Relaxed structures: Rh3Sn7

One point defect at a time was put into Rh3Sn7: Rh vacancy; Sn vacancy (7-fold site). The perfect cell has 40 atoms. Its lattice was held, and the atoms relaxed.

Rh3Sn7 (Im-3m), relaxed in r2SCAN:
{"group": "Im-3m", "cell": {"a": 9.416}, "sites": [["Rh", "12e", 0, 0, 0.3438], ["Sn", "12d", 0, 0.25, 0.5], ["Sn", "16f", 0.164, 0.164, 0.164]]}

Rh3Sn7 (Im-3m), relaxed in PBEsol:
{"group": "Im-3m", "cell": {"a": 9.363}, "sites": [["Rh", "12e", 0, 0, 0.3445], ["Sn", "12d", 0, 0.25, 0.5], ["Sn", "16f", 0.164, 0.164, 0.164]]}

A neutral Rh vacancy in Rh3Sn7 (Im-3m), 40-atom cell, relaxed in r2SCAN:
{"group": "P4mm", "cell": {"a": 9.416, "c": 9.416}, "sites": [["Rh", "1a", 0, 0, 0.342], ["Rh", "1b", 0.5, 0.5, 0.1554], ["Rh", "1b", 0.5, 0.5, 0.8459], ["Rh", "4e", 0, 0.3449, 0.0014], ["Rh", "4f", 0.1576, 0.5, 0.4986], ["Sn", "2c", 0, 0.5, 0.253], ["Sn", "2c", 0, 0.5, 0.7479], ["Sn", "4d", 0.1603, 0.1603, 0.8335], ["Sn", "4d", 0.1635, 0.1635, 0.1632], ["Sn", "4d", 0.3356, 0.3356, 0.3362], ["Sn", "4d", 0.3359, 0.3359, 0.6627], ["Sn", "4e", 0, 0.2484, 0.5051], ["Sn", "4f", 0.2488, 0.5, 0.9991]]}

A neutral Rh vacancy in Rh3Sn7 (Im-3m), 40-atom cell, relaxed in PBEsol:
{"group": "P4mm", "cell": {"a": 9.363, "c": 9.363}, "sites": [["Rh", "1a", 0, 0, 0.3425], ["Rh", "1b", 0.5, 0.5, 0.155], ["Rh", "1b", 0.5, 0.5, 0.8467], ["Rh", "4e", 0, 0.3456, 0.001], ["Rh", "4f", 0.1566, 0.5, 0.4988], ["Sn", "2c", 0, 0.5, 0.2527], ["Sn", "2c", 0, 0.5, 0.7479], ["Sn", "4d", 0.1603, 0.1603, 0.8332], ["Sn", "4d", 0.1636, 0.1636, 0.1631], ["Sn", "4d", 0.3354, 0.3354, 0.3363], ["Sn", "4d", 0.3359, 0.3359, 0.663], ["Sn", "4e", 0, 0.2474, 0.5051], ["Sn", "4f", 0.249, 0.5, 0.9992]]}

A neutral Sn vacancy (7-fold site) in Rh3Sn7 (Im-3m), 40-atom cell, relaxed in r2SCAN:
{"group": "R3m", "cell": {"a": 13.316, "c": 16.308}, "sites": [["Rh", "9b", 0.0895, 0.5448, 0.5507], ["Rh", "9b", 0.1057, 0.5528, 0.0549], ["Rh", "9b", 0.2167, 0.4334, 0.2829], ["Rh", "9b", 0.2206, 0.4413, 0.7767], ["Sn", "3a", 0, 0, 0.1599], ["Sn", "3a", 0, 0, 0.3367], ["Sn", "3a", 0, 0, 0.6912], ["Sn", "9b", 0.1096, 0.2192, 0.0499], ["Sn", "9b", 0.1097, 0.2195, 0.5632], ["Sn", "9b", 0.1991, 0.0996, 0.9299], ["Sn", "9b", 0.2162, 0.1081, 0.4493], ["Sn", "18c", 0.0001, 0.2505, 0.7506], ["Sn", "18c", 0.0021, 0.2473, 0.2502]]}

A neutral Sn vacancy (7-fold site) in Rh3Sn7 (Im-3m), 40-atom cell, relaxed in PBEsol:
{"group": "R3m", "cell": {"a": 13.241, "c": 16.217}, "sites": [["Rh", "9b", 0.09, 0.545, 0.5496], ["Rh", "9b", 0.1055, 0.5528, 0.0548], ["Rh", "9b", 0.2164, 0.4328, 0.2835], ["Rh", "9b", 0.2205, 0.4409, 0.7763], ["Sn", "3a", 0, 0, 0.1594], ["Sn", "3a", 0, 0, 0.3361], ["Sn", "3a", 0, 0, 0.6971], ["Sn", "9b", 0.1095, 0.219, 0.5642], ["Sn", "9b", 0.1101, 0.2203, 0.0496], ["Sn", "9b", 0.1986, 0.0993, 0.9296], ["Sn", "9b", 0.2159, 0.1079, 0.4498], ["Sn", "18c", 0.0002, 0.2519, 0.7502], ["Sn", "18c", 0.0019, 0.2469, 0.2497]]}
